Relaxed structures: Si3H

One point defect at a time was put into a sheet of Si3H: H vacancy; Si vacancy (site 2 of 3). The perfect cell has 32 atoms. Its lattice was held, and the atoms relaxed.

A sheet of Si3H, relaxed in LDA (GPAW):
32
Lattice="7.6237 0 0 -3.8119 6.6023 0 0 0 23.0885" pbc="T T F"
H 0 2.201 6.53
H 3.812 2.201 6.53
H -1.906 5.502 6.53
H 1.906 5.502 6.53
Si 0 2.201 8.037
Si 3.812 2.201 8.037
Si -1.906 5.502 8.037
Si 1.906 5.502 8.037
Si 1.906 1.1 8.797
Si 5.718 1.1 8.797
Si 0 4.402 8.797
Si 3.812 4.402 8.797
Si 1.906 1.1 11.149
Si 5.718 1.1 11.149
Si 0 4.402 11.149
Si 3.812 4.402 11.149
Si 0 2.201 11.94
Si 3.812 2.201 11.94
Si -1.906 5.502 11.94
Si 1.906 5.502 11.94
Si 0 2.201 14.292
Si 3.812 2.201 14.292
Si -1.906 5.502 14.292
Si 1.906 5.502 14.292
Si 1.906 1.1 15.052
Si 5.718 1.1 15.052
Si 0 4.402 15.052
Si 3.812 4.402 15.052
H 1.906 1.1 16.559
H 5.718 1.1 16.559
H 0 4.402 16.559
H 3.812 4.402 16.559

A neutral H vacancy in a sheet of Si3H, 32-atom cell, spin-polarized, relaxed in LDA (GPAW):
31
Lattice="7.6237 0 0 -3.8119 6.6023 0 0 0 23.0885" pbc="T T F"
H 0.005 2.198 6.529
H 3.807 2.198 6.529
H -1.906 5.508 6.529
H 1.906 5.502 6.526
Si 0.002 2.2 8.036
Si 3.81 2.2 8.036
Si -1.906 5.504 8.036
Si 1.906 5.502 8.033
Si 1.906 1.1 8.803
Si 5.718 1.1 8.793
Si 0 4.402 8.793
Si 3.812 4.402 8.793
Si 5.718 1.099 11.146
Si 0.001 4.402 11.146
Si 3.811 4.402 11.146
Si 1.906 1.1 11.155
Si -0.002 2.202 11.936
Si 3.814 2.202 11.936
Si -1.906 5.499 11.936
Si 1.906 5.502 11.938
Si -0.003 2.202 14.299
Si 3.815 2.202 14.299
Si -1.906 5.499 14.299
Si 1.906 5.502 14.289
Si 1.906 1.1 14.996
Si 5.718 1.096 15.057
Si 0.003 4.404 15.057
Si 3.808 4.404 15.057
H 5.718 1.095 16.563
H 0.005 4.404 16.563
H 3.807 4.404 16.563

A neutral Si vacancy (site 2 of 3) in a sheet of Si3H, 32-atom cell, spin-polarized, relaxed in LDA (GPAW):
31
Lattice="7.6237 0 0 -3.8119 6.6023 0 0 0 23.0885" pbc="T T F"
H 0 2.201 6.59
H 3.812 2.026 6.653
H -1.754 5.59 6.653
H 1.754 5.59 6.653
Si 0 2.201 8.095
Si 3.812 2.16 8.156
Si -1.871 5.522 8.156
Si 1.871 5.522 8.156
Si 3.812 4.402 8.76
Si 1.874 1.119 8.957
Si 5.75 1.119 8.957
Si 0 4.364 8.957
Si 3.812 4.402 11.096
Si 1.822 1.149 11.313
Si 5.801 1.149 11.313
Si 0 4.305 11.313
Si 3.812 2.228 11.935
Si -1.93 5.488 11.935
Si 1.93 5.488 11.935
Si 0 2.201 13.05
Si 3.812 2.228 14.264
Si -1.929 5.489 14.264
Si 1.929 5.489 14.264
Si 1.725 1.205 14.633
Si 5.898 1.205 14.633
Si 0 4.193 14.633
Si 3.812 4.402 15.078
H 1.249 1.479 16.037
H 6.374 1.479 16.037
H 0 3.643 16.037
H 3.812 4.402 16.582
